Relaxed structures: InGa4AlP6

Biaxial strain was applied to InGa4AlP6 in the (0001) plane. Positive strain is tensile. Indices refer to the conventional cell of the ordered crystal (R3). The atoms and the rest of the lattice relaxed, so that the only stress is the imposed one.

InGa4AlP6 (R3), relaxed in r2SCAN+D3(BJ):
{"group": "R3", "cell": {"a": 6.722, "c": 19.199}, "sites": [["Al", "3a", 0, 0, 0.5018], ["Ga", "3a", 0, 0, 0.1645], ["Ga", "9b", 0.0005, 0.3292, 0.3332], ["In", "3a", 0, 0, 0.8338], ["P", "3a", 0, 0, 0.0401], ["P", "3a", 0, 0, 0.3778], ["P", "3a", 0, 0, 0.7031], ["P", "9b", 0.0033, 0.3537, 0.8771]]}

InGa4AlP6 (R3), -2% biaxial strain in the (0001) plane, relaxed in PBEsol:
{"group": "R3", "cell": {"a": 6.598, "c": 19.401}, "sites": [["Al", "3a", 0, 0, 0.5015], ["Ga", "3a", 0, 0, 0.1637], ["Ga", "9b", 0.0052, 0.3379, 0.9993], ["In", "3a", 0, 0, 0.8321], ["P", "3a", 0, 0, 0.0409], ["P", "3a", 0, 0, 0.3786], ["P", "3a", 0, 0, 0.7032], ["P", "9b", 0.0041, 0.3533, 0.878]]}

InGa4AlP6 (R3), -2% biaxial strain in the (0001) plane, relaxed in r2SCAN+D3(BJ):
{"group": "R3", "cell": {"a": 6.587, "c": 19.366}, "sites": [["Al", "3a", 0, 0, 0.4986], ["Ga", "3a", 0, 0, 0.8362], ["Ga", "9b", 0.0004, 0.3287, 0.6674], ["In", "3a", 0, 0, 0.1678], ["P", "3a", 0, 0, 0.2967], ["P", "3a", 0, 0, 0.6214], ["P", "3a", 0, 0, 0.9591], ["P", "9b", 0.0203, 0.337, 0.4553]]}

InGa4AlP6 (R3), -1% biaxial strain in the (0001) plane, relaxed in PBEsol:
{"group": "R3", "cell": {"a": 6.666, "c": 19.31}, "sites": [["Al", "3a", 0, 0, 0.4982], ["Ga", "3a", 0, 0, 0.836], ["Ga", "9b", 0.0002, 0.3288, 0.667], ["In", "3a", 0, 0, 0.1671], ["P", "3a", 0, 0, 0.2969], ["P", "3a", 0, 0, 0.6218], ["P", "3a", 0, 0, 0.9595], ["P", "9b", 0.02, 0.3372, 0.4558]]}

InGa4AlP6 (R3), -1% biaxial strain in the (0001) plane, relaxed in r2SCAN+D3(BJ):
{"group": "R3", "cell": {"a": 6.654, "c": 19.281}, "sites": [["Al", "3a", 0, 0, 0.5016], ["Ga", "3a", 0, 0, 0.1641], ["Ga", "9b", 0.0001, 0.3288, 0.3329], ["In", "3a", 0, 0, 0.833], ["P", "3a", 0, 0, 0.0405], ["P", "3a", 0, 0, 0.3782], ["P", "3a", 0, 0, 0.7032], ["P", "9b", 0.0035, 0.3537, 0.8775]]}

InGa4AlP6 (R3), +1% biaxial strain in the (0001) plane, relaxed in PBEsol:
{"group": "R3", "cell": {"a": 6.8, "c": 19.14}, "sites": [["Al", "3a", 0, 0, 0.5023], ["Ga", "3a", 0, 0, 0.1648], ["Ga", "9b", 0.0005, 0.3293, 0.3336], ["In", "3a", 0, 0, 0.8342], ["P", "3a", 0, 0, 0.0398], ["P", "3a", 0, 0, 0.3774], ["P", "3a", 0, 0, 0.7028], ["P", "9b", 0.0037, 0.3532, 0.8767]]}

InGa4AlP6 (R3), +1% biaxial strain in the (0001) plane, relaxed in r2SCAN+D3(BJ):
{"group": "R3", "cell": {"a": 6.788, "c": 19.124}, "sites": [["Al", "3a", 0, 0, 0.5021], ["Ga", "3a", 0, 0, 0.1648], ["Ga", "9b", 0.0008, 0.3295, 0.3335], ["In", "3a", 0, 0, 0.8344], ["P", "3a", 0, 0, 0.0398], ["P", "3a", 0, 0, 0.3774], ["P", "3a", 0, 0, 0.703], ["P", "9b", 0.0032, 0.3536, 0.8767]]}

InGa4AlP6 (R3), +2% biaxial strain in the (0001) plane, relaxed in PBEsol:
{"group": "R3", "cell": {"a": 6.868, "c": 19.061}, "sites": [["Al", "3a", 0, 0, 0.4974], ["Ga", "3a", 0, 0, 0.8349], ["Ga", "9b", 0.0045, 0.3371, 0.3328], ["In", "3a", 0, 0, 0.1652], ["P", "3a", 0, 0, 0.2974], ["P", "3a", 0, 0, 0.6229], ["P", "3a", 0, 0, 0.9604], ["P", "9b", 0.0197, 0.3369, 0.4571]]}

InGa4AlP6 (R3), +2% biaxial strain in the (0001) plane, relaxed in r2SCAN+D3(BJ):
{"group": "R3", "cell": {"a": 6.856, "c": 19.051}, "sites": [["Al", "3a", 0, 0, 0.4977], ["Ga", "3a", 0, 0, 0.8348], ["Ga", "9b", 0.0047, 0.3369, 0.3329], ["In", "3a", 0, 0, 0.165], ["P", "3a", 0, 0, 0.2972], ["P", "3a", 0, 0, 0.6229], ["P", "3a", 0, 0, 0.9604], ["P", "9b", 0.0202, 0.3364, 0.4571]]}

InGa4AlP6 (R3), +2% biaxial strain in the (0001) plane, other dimensions held, relaxed in PBEsol:
{"group": "R3", "cell": {"a": 6.868, "c": 19.225}, "sites": [["Al", "3a", 0, 0, 0.4977], ["Ga", "3a", 0, 0, 0.8349], ["Ga", "9b", 0.0045, 0.3371, 0.333], ["In", "3a", 0, 0, 0.1656], ["P", "3a", 0, 0, 0.2972], ["P", "3a", 0, 0, 0.6228], ["P", "3a", 0, 0, 0.9601], ["P", "9b", 0.0195, 0.3367, 0.4569]]}

InGa4AlP6 (R3), +2% biaxial strain in the (0001) plane, other dimensions held, relaxed in r2SCAN+D3(BJ):
{"group": "R3", "cell": {"a": 6.856, "c": 19.202}, "sites": [["Al", "3a", 0, 0, 0.4979], ["Ga", "3a", 0, 0, 0.8348], ["Ga", "9b", 0.0046, 0.3369, 0.3331], ["In", "3a", 0, 0, 0.1654], ["P", "3a", 0, 0, 0.297], ["P", "3a", 0, 0, 0.6228], ["P", "3a", 0, 0, 0.9601], ["P", "9b", 0.02, 0.3363, 0.4568]]}
